Relaxed structures: CdSiN2

In CdSiN2, every Cd atom was replaced by Be, Mg or Zn. Each began in the structure of CdSiN2, and the atoms and the lattice relaxed within its symmetry.

CdSiN2 (I-42d), relaxed in LDA (GPAW):
{"group": "I-42d", "cell": {"a": 4.714, "c": 8.232}, "sites": [["Cd", "4a", 0, 0, 0], ["N", "8d", 0.1639, 0.75, 0.625], ["Si", "4b", 0, 0, 0.5]]}

CdSiN2 (I-42d), relaxed in MS0 (VASP):
{"group": "I-42d", "cell": {"a": 4.804, "c": 8.197}, "sites": [["Cd", "4a", 0, 0, 0], ["N", "8d", 0.1554, 0.75, 0.625], ["Si", "4b", 0, 0, 0.5]]}

BeSiN2 (I-42d), relaxed in MS0 (VASP):
{"group": "I-42d", "cell": {"a": 4.047, "c": 8.11}, "sites": [["Be", "4a", 0, 0, 0], ["N", "8d", 0.245, 0.75, 0.625], ["Si", "4b", 0, 0, 0.5]]}

MgSiN2 (I-42d), relaxed in MS0 (VASP):
{"group": "I-42d", "cell": {"a": 4.587, "c": 8.012}, "sites": [["Mg", "4a", 0, 0, 0], ["N", "8d", 0.1879, 0.75, 0.625], ["Si", "4b", 0, 0, 0.5]]}

ZnSiN2 (I-42d), relaxed in LDA (GPAW):
{"group": "I-42d", "cell": {"a": 4.378, "c": 8.305}, "sites": [["N", "8d", 0.2003, 0.75, 0.625], ["Si", "4b", 0, 0, 0.5], ["Zn", "4a", 0, 0, 0]]}

ZnSiN2 (I-42d), relaxed in MS0 (VASP):
{"group": "I-42d", "cell": {"a": 4.443, "c": 8.31}, "sites": [["N", "8d", 0.1926, 0.75, 0.625], ["Si", "4b", 0, 0, 0.5], ["Zn", "4a", 0, 0, 0]]}

MgSiN2 (I-42d), held on the lattice of CdSiN2, relaxed in r2SCAN (our DFT code):
{"group": "I-42d", "cell": {"a": 4.801, "c": 8.164}, "sites": [["Mg", "4a", 0, 0, 0], ["N", "8d", 0.1789, 0.75, 0.625], ["Si", "4b", 0, 0, 0.5]]}

MgSiN2 (I-42d), held on the lattice of CdSiN2, relaxed in PBEsol (our DFT code):
{"group": "I-42d", "cell": {"a": 4.767, "c": 8.238}, "sites": [["Mg", "4a", 0, 0, 0], ["N", "8d", 0.1804, 0.75, 0.625], ["Si", "4b", 0, 0, 0.5]]}

MgSiN2 (I-42d), held on the lattice of CdSiN2, relaxed in LDA (GPAW):
{"group": "I-42d", "cell": {"a": 4.715, "c": 8.232}, "sites": [["Mg", "4a", 0, 0, 0], ["N", "8d", 0.183, 0.75, 0.625], ["Si", "4b", 0, 0, 0.5]]}

MgSiN2 (I-42d), held on the lattice of CdSiN2, relaxed in MS0 (VASP):
{"group": "I-42d", "cell": {"a": 4.804, "c": 8.197}, "sites": [["Mg", "4a", 0, 0, 0], ["N", "8d", 0.1793, 0.75, 0.625], ["Si", "4b", 0, 0, 0.5]]}
